Relaxed structures: TaS2

Sheets with different numbers of (0001) layers were taken from layered TaS2, stacked as in the bulk. Each sheet stands free in vacuum, and its atoms and in-plane lattice relaxed.

A sheet of TaS2 (P63/mmc), 1 layer, relaxed in PBE+D3(BJ) (GPAW):
3
Lattice="3.3115 0 0 -1.6558 2.8679 0 0 0 16.1331" pbc="T T F"
S 1.656 0.956 6.497
Ta 0 0 8.067
S 1.656 0.956 9.636

A sheet of TaS2 (P63/mmc), 2 layers, relaxed in PBE+D3(BJ) (GPAW):
6
Lattice="3.3058 0 0 -1.6529 2.8629 0 0 0 22.0041" pbc="T T F"
S 1.653 0.954 6.486
Ta 0 0 8.063
S 1.653 0.954 9.625
S 0 1.909 12.379
Ta 0 0 13.941
S 0 1.909 15.518

A sheet of TaS2 (P63/mmc), 4 layers, relaxed in PBE+D3(BJ) (GPAW):
12
Lattice="3.303 0 0 -1.6515 2.8604 0 0 0 33.7461" pbc="T T F"
S 1.651 0.953 6.492
Ta 0 0 8.072
S 1.651 0.953 9.635
S 0 1.907 12.373
Ta 0 0 13.942
S 0 1.907 15.509
S 1.651 0.953 18.237
Ta 0 0 19.804
S 1.651 0.953 21.373
S 0 1.907 24.111
Ta 0 0 25.674
S 0 1.907 27.254
